PtInSi (P4/nmm)

PtInSi was derived from PtGaSi (P4/nmm) by replacing Ga by In.

VASP relaxed the cell in r2SCAN, with PBE PAW potentials (Si, In_d, Pt), a 450 eV cutoff, Gaussian smearing of 0.1 eV. A copy was also relaxed with the machine-learned potential SevenNet-l3i5.

Computing times, on virtual CPUs of a shared Intel Xeon server
Method | k-points | One run
r2SCAN (VASP) | 10×10×7 | not given
r2SCAN (GPAW) | 10×10×7 | 2.7 min on 8 CPUs
r2SCAN-L (VASP) | 10×10×7 | not given
SevenNet-l3i5 | n/a | under 1 s on 1 CPU
One run is the wall time to compute the 6-atom cell from scratch, at fixed geometry with those k-points, plus any analysis of its bands, orbitals and charges, which differs between methods.

The density of states is a broadened average over interpolated bands, and can be 20% or more from the value at the Fermi level itself. The k-mesh alone can make changes of about 3% in the density of states, so its trend here is hardly resolved.

The crystal is tetragonal (P4/nmm). Its primitive cell in extended XYZ format, in Å:
6
Lattice="4.2786 0 0 0 4.2786 0 0 0 6.1189" pbc="T T T"
Si 0 0 3.059
Si 2.139 2.139 3.059
In 0 0 0
In 2.139 2.139 0
Pt 2.139 0 1.856
Pt 0 2.139 4.263

Method | Formation energy (eV/atom) | Volume per atom (Å³) | Bulk modulus (GPa) | Density of states within 0.4 eV of E_F (states/eV per atom)
r2SCAN | −0.532 | 18.67 | n/a | 0.31
SevenNet-l3i5 | −0.472 | 19.27 | 94 | n/a

It has no band gap in r2SCAN.

At 0 K, SevenNet-l3i5 finds no imaginary vibration in a supercell of 48 atoms.